Crystal record: Cu4HgSn (C2/m)

This crystal was derived from Cu4ZnGa (C2/m) by replacing Ga by Ge, then replacing Ge by Sn, then replacing Zn by Hg.

VASP relaxed the cell in r2SCAN, with PBE PAW potentials (Cu, Sn_d, Hg), a 500 eV cutoff, Gaussian smearing of 0.1 eV. A copy was also relaxed with PBEsol (VASP) and the machine-learned potential PET-MAD-S 1.6.

Computing times, on virtual CPUs of a shared Intel Xeon server
Method | k-points | One run
r2SCAN (VASP) | 11×11×11 | not given
r2SCAN (GPAW) | 11×11×11 | 22 min on 8 CPUs
PBEsol (VASP) | 11×11×11 | not given
PET-MAD-S 1.6 | n/a | under 1 s on 1 CPU
One run is the wall time to compute the 6-atom cell from scratch, at fixed geometry with those k-points, plus any analysis of its bands, orbitals and charges, which differs between methods.

A machine-learned potential finds that this structure, once disturbed, distorts and gains at least 23 meV per atom. The density of states is a broadened average over interpolated bands, and can be 20% or more from the value at the Fermi level itself.

data_Cu4HgSn
_symmetry_space_group_name_H-M 'C2/m'
_symmetry_Int_Tables_number 12
_cell_length_a 9.246
_cell_length_b 3.226
_cell_length_c 6.436
_cell_angle_alpha 90
_cell_angle_beta 110.4
_cell_angle_gamma 90
loop_
_atom_site_label
_atom_site_fract_x
_atom_site_fract_y
_atom_site_fract_z
Cu1 0.318 0 0.154
Cu2 0.3129 0 0.662
Hg1 0 0 0
Sn1 0 0 0.5

Method | Formation energy (eV/atom) | Volume per atom (Å³) | Bulk modulus (GPa) | Density of states at E_F (states/eV per atom)
r2SCAN | 0.140 | 14.99 | n/a | 0.25
PBEsol | 0.076 | 14.71 | n/a | 0.26
PET-MAD-S 1.6 | 0.129 | 14.85 | 107 | n/a

It has no band gap in r2SCAN.

At 0 K, PET-MAD-S 1.6 finds it unstable, with imaginary vibration in a supercell of 24 atoms (down to 42i cm⁻¹). In r2SCAN it is unstable against its elements.